Computed properties of Al2O2Se (I4/mmm)

This crystal was modelled from Bi2O2Se (I4/mmm) by replacing Bi by Sc, then replacing Sc by Al.

PBEsol: plane-wave DFT, gave the structure
MACE-MPA-0: machine-learned potential, relaxed for itself

Computing times, on virtual CPUs of a shared Intel Xeon (Granite Rapids) server
Method | k-points | One run
PBEsol | 11×11×11 | 22 s on 1 CPU
HSE06 | 6×6×6 | 1.7 min on 1 CPU
MACE-MPA-0 | n/a | under 1 s on 1 CPU
One run is the wall time to compute the 5-atom cell from scratch, at fixed geometry with those k-points, plus any analysis of its bands, orbitals and charges, which differs between methods.

A machine-learned potential finds that this structure, once disturbed, distorts and gains at least 315 meV per atom. The density of states is a broadened average over interpolated bands, and can be 20% or more from the value at the Fermi level itself.

The crystal is tetragonal (I4/mmm). Its primitive cell in JSON:
{"lattice_angstrom": [[-1.7104, 1.7104, 5.234], [1.7104, -1.7104, 5.234], [1.7104, 1.7104, -5.234]], "species": ["O", "O", "Se", "Al", "Al"], "fractional": [[0.25, 0.75, 0.5], [0.75, 0.25, 0.5], [0.0, 0.0, 0.0], [0.3301, 0.3301, 0.0], [0.6699, 0.6699, 0.0]]}

Formation energy (eV/atom): PBEsol gives −1.888, MACE-MPA-0 gives −1.940
Volume per atom (Å³): PBEsol gives 12.25, MACE-MPA-0 gives 12.45
Density of states at E_F (states/eV per atom): PBEsol gives 0.13
Highest phonon at Γ (cm⁻¹): PBEsol gives 718, MACE-MPA-0 gives 655

It has no band gap in PBEsol, and the states at the Fermi level are mainly Se p.

At 0 K, PBEsol finds it unstable against strain.